Ti3Ga7 (C2/m)

This crystal was built from Ti3Al7 (C2/m) by replacing Al by Ga.

The geometry is from PBEsol (VASP, 500 eV cutoff) under symmetry constraints. Values from the machine-learned potential MACE-MPA-0 follow a separate relaxation.

Computing times, on virtual CPUs of a shared Intel Xeon server
Method | k-points | One run
PBEsol (VASP) | 9×6×9 | not given
r2SCAN (GPAW) | 9×6×9 | 11 min on 8 CPUs
MACE-MPA-0 | n/a | under 1 s on 1 CPU
One run is the wall time to compute the 10-atom cell from scratch, at fixed geometry with those k-points, plus any analysis of its bands, orbitals and charges, which differs between methods.

The density of states is a broadened average over interpolated bands, and can be 20% or more from the value at the Fermi level itself.

Monoclinic, C2/m (No. 12), with a = 14.497 Å, b = 3.825 Å, c = 5.548 Å, β = 99.2°
Ga 2c (0, 0, 1/2), 4i (0.2089, 0, 0.109), 4i (0.6082, 0, 0.291), 4i (0.4055, 0, 0.204)
Ti 2a (0, 0, 0), 4i (0.1866, 0, 0.595)

Property | Method and value
Formation energy (eV/atom) | PBEsol gives −0.462, MACE-MPA-0 gives −0.410
Volume per atom (Å³) | PBEsol gives 15.18, MACE-MPA-0 gives 15.67
Bulk modulus (GPa) | MACE-MPA-0 gives 108
Density of states at E_F (states/eV per atom) | PBEsol gives 0.45

It has no band gap in PBEsol, and the states at the Fermi level are mainly Ti d.

At 0 K, MACE-MPA-0 finds no imaginary vibration in a supercell of 40 atoms.